Computed properties of HfZr4 (I4/m)

HfZr4 was modelled from ScZr4 (I4/m) by replacing Sc by Hf.

The geometry is from r2SCAN (our DFT code, 500 eV cutoff) under symmetry constraints. Values from the hybrid HSE06 (our DFT code) follow a separate relaxation.

Computing times, on virtual CPUs of a shared AMD EPYC server
Method | k-points | One run
r2SCAN (our DFT code) | 9×9×9 | 80 s on 1 CPU
r2SCAN+SOC (our DFT code) | 9×9×9 | 62 s on 2 CPUs
HSE06 (our DFT code) | 7×7×7 | 45 s on 4 CPUs
HSEsol (our DFT code) | 7×7×7 | 39 s on 4 CPUs
One run is the wall time to compute the 5-atom cell from scratch, at fixed geometry with those k-points, plus any analysis of its bands, orbitals and charges, which differs between methods.

The plasma energy is the unscreened one, from the bands' slopes on the Fermi surface, which was sampled on a fine grid of its own, and not on the k-mesh. It is not the plasmon's energy, which is shifted by transitions between bands. Among metals that have been measured, Drude fits to optical data mostly come within 10% of such values for simple and noble metals. They are up to about 40% lower for transition metals and their compounds, and lower still for strongly correlated ones. The mean over directions is a root mean square. Spin-orbit coupling can matter with Hf: in tests on metals with 5d elements, it lowered the plasma energy by 5% typically and 17% at most. The resistivity is only the part that phonons cause in a perfect, ordered crystal, by the Boltzmann equation with harmonic phonons and no thermal expansion. In tests, half of 74 compounds measured 1.1 to 2 times r2SCAN's value, or 1.2 to 2.1 times PBEsol's, in part from their defects. A quarter measured more, carbides often several times as much, and a few about a third less than was computed. Spin-orbit coupling is left out, and can matter with Hf: in tests with Ta, W, Re, Ir and Pt, leaving it out put the resistivity 4 to 36% low. With a mean free path under about 3 nm a real metal's resistivity begins to saturate. That is left out, and may be why PBEsol puts titanium's and vanadium's about 25% high. Vanadium's is 60% high in r2SCAN, which makes its coupling too strong. The mean over directions is the inverse of the mean conductivity, and is near a polycrystal's value. HSE06 tends to make a metal's bands too wide and its moments too large, so a GGA is often nearer to measurement.

data_HfZr4
_symmetry_space_group_name_H-M 'I4/m'
_symmetry_Int_Tables_number 87
_cell_length_a 7.155
_cell_length_b 7.155
_cell_length_c 4.524
_cell_angle_alpha 90
_cell_angle_beta 90
_cell_angle_gamma 90
loop_
_atom_site_label
_atom_site_fract_x
_atom_site_fract_y
_atom_site_fract_z
Hf1 0 0 0
Zr1 0.2026 0.3991 0

Formation energy (eV/atom): r2SCAN gives 0.063, HSE06 gives 0.097
Volume per atom (Å³): r2SCAN gives 23.16, HSE06 gives 23.31
Resistivity from phonons at 300 K (mean over directions), in μΩ cm: r2SCAN gives 47.6
Drude plasma energy (mean over directions), in eV: r2SCAN gives 5.35

It has no band gap in r2SCAN, and the states at the Fermi level are mainly Zr d. It has none in HSE06 or HSEsol either. LDA in the program Quantum ESPRESSO disagrees on the volume per atom, giving 21.41 Å³.

At 0 K, r2SCAN finds no imaginary vibration in a supercell of 320 atoms. In r2SCAN it is unstable against its elements.